Relaxed structures: LiZrPt2

In LiZrPt2 at 2 GPa, every Pt atom was replaced by Zn, Ir or Au. Each began in the structure of LiZrPt2, and the atoms and the lattice relaxed at 2 GPa within its symmetry.

LiZrPt2 (Fm-3m), at 2 GPa, relaxed in r2SCAN (VASP):
{"group": "Fm-3m", "cell": {"a": 6.359}, "sites": [["Li", "4b", 0, 0, 0.5], ["Pt", "8c", 0.25, 0.25, 0.25], ["Zr", "4a", 0, 0, 0]]}

LiZrPt2 (Fm-3m), at 2 GPa, relaxed in PBE (CP2K):
{"group": "Fm-3m", "cell": {"a": 6.408}, "sites": [["Li", "4b", 0, 0, 0.5], ["Pt", "8c", 0.25, 0.25, 0.25], ["Zr", "4a", 0, 0, 0]]}

LiZrZn2 (Fm-3m), at 2 GPa, relaxed in r2SCAN (VASP):
{"group": "Fm-3m", "cell": {"a": 6.344}, "sites": [["Li", "4b", 0, 0, 0.5], ["Zn", "8c", 0.25, 0.25, 0.25], ["Zr", "4a", 0, 0, 0]]}

LiZrZn2 (Fm-3m), at 2 GPa, relaxed in PBEsol (VASP):
{"group": "Fm-3m", "cell": {"a": 6.298}, "sites": [["Li", "4b", 0, 0, 0.5], ["Zn", "8c", 0.25, 0.25, 0.25], ["Zr", "4a", 0, 0, 0]]}

LiZrIr2 (Fm-3m), at 2 GPa, relaxed in r2SCAN (VASP):
{"group": "Fm-3m", "cell": {"a": 6.234}, "sites": [["Ir", "8c", 0.25, 0.25, 0.25], ["Li", "4b", 0, 0, 0.5], ["Zr", "4a", 0, 0, 0]]}

LiZrIr2 (Fm-3m), at 2 GPa, relaxed in PBEsol (VASP):
{"group": "Fm-3m", "cell": {"a": 6.194}, "sites": [["Ir", "8c", 0.25, 0.25, 0.25], ["Li", "4b", 0, 0, 0.5], ["Zr", "4a", 0, 0, 0]]}

LiZrAu2 (Fm-3m), at 2 GPa, relaxed in r2SCAN (VASP):
{"group": "Fm-3m", "cell": {"a": 6.539}, "sites": [["Au", "8c", 0.25, 0.25, 0.25], ["Li", "4b", 0, 0, 0.5], ["Zr", "4a", 0, 0, 0]]}

LiZrAu2 (Fm-3m), at 2 GPa, relaxed in PBE (CP2K):
{"group": "Fm-3m", "cell": {"a": 6.585}, "sites": [["Au", "8c", 0.25, 0.25, 0.25], ["Li", "4b", 0, 0, 0.5], ["Zr", "4a", 0, 0, 0]]}
